Relaxed structures: Ge2ZrTiO6

Hydrostatic pressure was applied to Ge2ZrTiO6. The atoms and the lattice relaxed at each pressure.

Ge2ZrTiO6 (P4/mmm), unstable to distortion according to a learned potential, relaxed in PBE (GPAW):
{"group": "P4/mmm", "cell": {"a": 4.026, "c": 7.966}, "sites": [["Ge", "2g", 0, 0, 0.2279], ["O", "2e", 0, 0.5, 0.5], ["O", "2f", 0, 0.5, 0], ["O", "2h", 0.5, 0.5, 0.2368], ["Ti", "1c", 0.5, 0.5, 0], ["Zr", "1d", 0.5, 0.5, 0.5]]}

Ge2ZrTiO6 (P4/mmm), at 2 GPa, relaxed in PBE (GPAW):
{"group": "P4/mmm", "cell": {"a": 4.01, "c": 7.935}, "sites": [["Ge", "2g", 0, 0, 0.2287], ["O", "2e", 0, 0.5, 0.5], ["O", "2f", 0, 0.5, 0], ["O", "2h", 0.5, 0.5, 0.2371], ["Ti", "1c", 0.5, 0.5, 0], ["Zr", "1d", 0.5, 0.5, 0.5]]}

Ge2ZrTiO6 (P4/mmm), at 4 GPa, relaxed in PBE (GPAW):
{"group": "P4/mmm", "cell": {"a": 3.995, "c": 7.906}, "sites": [["Ge", "2g", 0, 0, 0.2294], ["O", "2e", 0, 0.5, 0.5], ["O", "2f", 0, 0.5, 0], ["O", "2h", 0.5, 0.5, 0.2373], ["Ti", "1c", 0.5, 0.5, 0], ["Zr", "1d", 0.5, 0.5, 0.5]]}

Ge2ZrTiO6 (P4/mmm), at 6 GPa, relaxed in PBE (GPAW):
{"group": "P4/mmm", "cell": {"a": 3.98, "c": 7.878}, "sites": [["Ge", "2g", 0, 0, 0.23], ["O", "2e", 0, 0.5, 0.5], ["O", "2f", 0, 0.5, 0], ["O", "2h", 0.5, 0.5, 0.2375], ["Ti", "1c", 0.5, 0.5, 0], ["Zr", "1d", 0.5, 0.5, 0.5]]}

Ge2ZrTiO6 (P4/mmm), at 8 GPa, relaxed in PBE (GPAW):
{"group": "P4/mmm", "cell": {"a": 3.966, "c": 7.852}, "sites": [["Ge", "2g", 0, 0, 0.2306], ["O", "2e", 0, 0.5, 0.5], ["O", "2f", 0, 0.5, 0], ["O", "2h", 0.5, 0.5, 0.2377], ["Ti", "1c", 0.5, 0.5, 0], ["Zr", "1d", 0.5, 0.5, 0.5]]}
